Computed properties of KSnBr3 (Cmcm)

The starting structure is a calculated one from the Open Quantum Materials Database.

PBEsol: plane-wave DFT (our DFT code), gave the structure
HSE06: hybrid DFT (our DFT code), at the PBEsol geometry
PET-OMAD-S: machine-learned potential, relaxed for itself

Computing times, on virtual CPUs of a shared AMD EPYC server
Method | k-points | One run
PBEsol (our DFT code) | 6×6×2 | 35 s on 1 CPU
r2SCAN (VASP) | 6×6×2 | not given
HISS (our DFT code) | 5×5×2 | 72 s on 2 CPUs
HSE06 (our DFT code) | 5×5×2 | 54 s on 2 CPUs
PET-OMAD-S | n/a | under 1 s on 1 CPU
One run is the wall time to compute the 10-atom cell from scratch, at fixed geometry with those k-points, plus any analysis of its bands, orbitals and charges, which differs between methods. Semilocal runs correct the energies, forces and stresses of HISS (our DFT code) and HSE06 (our DFT code) for a coarse k-mesh, and a single run's time leaves them out.

The formation energy's elemental references include the Br2 molecule. The HSE06 k-mesh is coarse, which can put its gap about 0.05 eV off.

The crystal is orthorhombic (Cmcm). Its primitive cell in JSON:
{"lattice_angstrom": [[2.1486, -7.0175, 0.0], [2.1486, 7.0175, 0.0], [0.0, 0.0, 10.918]], "species": ["K", "K", "Br", "Br", "Br", "Br", "Br", "Br", "Sn", "Sn"], "fractional": [[0.7486, 0.2514, 0.25], [0.2514, 0.7486, 0.75], [0.0751, 0.9249, 0.25], [0.9249, 0.0751, 0.75], [0.6408, 0.3592, 0.5552], [0.3592, 0.6408, 0.4448], [0.3592, 0.6408, 0.0552], [0.6408, 0.3592, 0.9448], [0.0, 0.0, 0.0], [0.0, 0.0, 0.5]]}

At 0 K, PBEsol finds no imaginary vibration at the zone centre.

Band gap (eV): PBEsol gives 1.94, HSE06 gives 2.72
Formation energy (eV/atom): PBEsol gives −1.301, PET-OMAD-S gives −1.287
Volume per atom (Å³): PBEsol gives 32.92, PET-OMAD-S gives 32.87
Bulk modulus (GPa): PBEsol gives 20, PET-OMAD-S gives 19

In PBEsol the gap is indirect; the valence edge is mainly Br p and Sn s; the conduction edge is mainly Sn p.